Relaxed structures: Co2WSi3

One point defect at a time was put into Co2WSi3: Co-on-Si antisite (site 2 of 3); Co vacancy; W vacancy. The perfect cell has 24 atoms. Its lattice was held, and the atoms relaxed.

A neutral Co-on-Si antisite (site 2 of 3) in Co2WSi3 (P-4m2), 24-atom cell, spin-polarized, relaxed in r2SCAN (VASP):
{"group": "I-4m2", "cell": {"a": 7.692, "c": 10.865}, "sites": [["Co", "2a", 0, 0, 0], ["Co", "8i", 0, 0.2504, 0.3755], ["Co", "8i", 0, 0.2563, 0.8726], ["Si", "2b", 0, 0, 0.5], ["Si", "2c", 0, 0.5, 0.25], ["Si", "2d", 0, 0.5, 0.75], ["Si", "4e", 0, 0, 0.2437], ["Si", "4f", 0, 0.5, 0.5006], ["Si", "8h", 0.2499, 0.2501, 0.75], ["W", "8g", 0.2484, 0.2484, 0]]}

A neutral Co-on-Si antisite (site 2 of 3) in Co2WSi3 (P-4m2), 24-atom cell, spin-polarized, relaxed in PBEsol (VASP):
{"group": "I-4m2", "cell": {"a": 7.68, "c": 10.844}, "sites": [["Co", "2a", 0, 0, 0], ["Co", "8i", 0, 0.2511, 0.3764], ["Co", "8i", 0, 0.2552, 0.8714], ["Si", "2b", 0, 0, 0.5], ["Si", "2c", 0, 0.5, 0.25], ["Si", "2d", 0, 0.5, 0.75], ["Si", "4e", 0, 0, 0.2439], ["Si", "4f", 0, 0.5, 0.5022], ["Si", "8h", 0.2494, 0.2506, 0.25], ["W", "8g", 0.2472, 0.2472, 0]]}

A neutral Co vacancy in Co2WSi3 (P-4m2), 24-atom cell, relaxed in r2SCAN (VASP):
{"group": "Imm2", "cell": {"a": 7.692, "b": 7.692, "c": 10.865}, "sites": [["Co", "2a", 0, 0, 0.8768], ["Co", "2b", 0, 0.5, 0.3773], ["Co", "2b", 0, 0.5, 0.8756], ["Co", "8e", 0.2474, 0.2509, 0.1251], ["Si", "4c", 0.2464, 0, 0.7497], ["Si", "4c", 0.2492, 0, 0.2551], ["Si", "4d", 0, 0.2517, 0.7513], ["Si", "4d", 0, 0.2528, 0.504], ["Si", "4d", 0, 0.2602, 0.9982], ["Si", "4d", 0, 0.2631, 0.2457], ["W", "4c", 0.2196, 0, 0.4919], ["W", "4c", 0.2463, 0, 0.0008]]}

A neutral Co vacancy in Co2WSi3 (P-4m2), 24-atom cell, relaxed in PBEsol (VASP):
{"group": "Imm2", "cell": {"a": 7.68, "b": 7.68, "c": 10.844}, "sites": [["Co", "2a", 0, 0, 0.3774], ["Co", "2a", 0, 0, 0.8758], ["Co", "2b", 0, 0.5, 0.8768], ["Co", "8e", 0.2474, 0.2491, 0.1247], ["Si", "4c", 0.2468, 0.5, 0.7494], ["Si", "4c", 0.2473, 0.5, 0.2549], ["Si", "4d", 0, 0.2401, 0.9983], ["Si", "4d", 0, 0.2408, 0.2476], ["Si", "4d", 0, 0.2474, 0.5029], ["Si", "4d", 0, 0.2486, 0.7512], ["W", "4c", 0.2209, 0.5, 0.4927], ["W", "4c", 0.2464, 0.5, 0.0008]]}

A neutral W vacancy in Co2WSi3 (P-4m2), 24-atom cell, relaxed in r2SCAN (VASP):
{"group": "I-4m2", "cell": {"a": 7.692, "c": 10.865}, "sites": [["Co", "8i", 0, 0.2488, 0.1266], ["Co", "8i", 0, 0.2529, 0.623], ["Si", "2c", 0, 0.5, 0.25], ["Si", "2d", 0, 0.5, 0.75], ["Si", "4e", 0, 0, 0.2555], ["Si", "8g", 0.2478, 0.2478, 0], ["Si", "8h", 0.2453, 0.2547, 0.75], ["W", "2b", 0, 0, 0.5], ["W", "4f", 0, 0.5, 0.501]]}

A neutral W vacancy in Co2WSi3 (P-4m2), 24-atom cell, relaxed in PBEsol (VASP):
{"group": "I-4m2", "cell": {"a": 7.68, "c": 10.844}, "sites": [["Co", "8i", 0, 0.2492, 0.1268], ["Co", "8i", 0, 0.2528, 0.6231], ["Si", "2c", 0, 0.5, 0.25], ["Si", "2d", 0, 0.5, 0.75], ["Si", "4e", 0, 0, 0.2546], ["Si", "8g", 0.2471, 0.2471, 0], ["Si", "8h", 0.2459, 0.2541, 0.75], ["W", "2b", 0, 0, 0.5], ["W", "4f", 0, 0.5, 0.501]]}
